Magnetic moments of YNi4As2 (P42/mnm)

The starting structure is Materials Project mp-1104069.

VASP relaxed the atoms and the lattice in PBE, with PBE PAW potentials (Ni_pv, As, Y_sv), a 520 eV cutoff, Gaussian smearing of 0.1 eV and 4×4×7 k-points along the computed cell's own vectors. The spins are collinear and spin–orbit coupling is left out, so no moment has an orbital part. An atom's moment is the part within a sphere round it, so the atoms' moments needn't add up to the cell's.

Computing times, on virtual CPUs of a shared server
Method | k-points | Work | Runs | Total CPU time
PBE (VASP) | 4×4×7 | 1 cell of 14 atoms, relaxed | 5 | 7.7 h
A total includes any relaxation, mostly from another method's geometry, and further runs for band edges, spin states, other properties or references, whose cells and meshes can differ.

The PBE formation energy is against the pure elements, each relaxed by the same method, and has no fitted corrections. In a test on known compounds, such values lay typically 0.05 eV per atom from measured enthalpies, and over 0.18 in one case of ten. It doesn't show whether the crystal is stable against other compounds.

The crystal is tetragonal, P42/mnm (No. 136), with a = 7.237 Å, c = 3.779 Å. These and the sites are of the conventional cell, and the computed one has 14 atoms.

Element | Site | Position | Spin moment in PBE (μB)
Ni | 8i | 0.0884, 0.3462, 0 | 0.00
As | 4g | 0.2185, 0.7815, 0 | 0.00
Y | 2b | 0, 0, 1/2 | 0.00

Net spin moment of the 14-atom cell: PBE gives 0.00 μB
Formation energy: PBE gives −0.632 eV/atom
Volume: PBE gives 14.14 Å³ per atom

In PBE the state given has no atom with a moment of 0.1 μB or more, and no gap or one of under 0.1 eV. Its spins started with sizes of 1.5 μB on Ni. The crystal was first relaxed from a start with parallel spins, and two other patterns of signs were then tried at that geometry. Both ended with much the same moments as the first. An order that wasn't tried may lie lower. The relaxation kept the symmetry of the atoms and their starting spins. Any distortions of under 0.02 Å were then averaged out.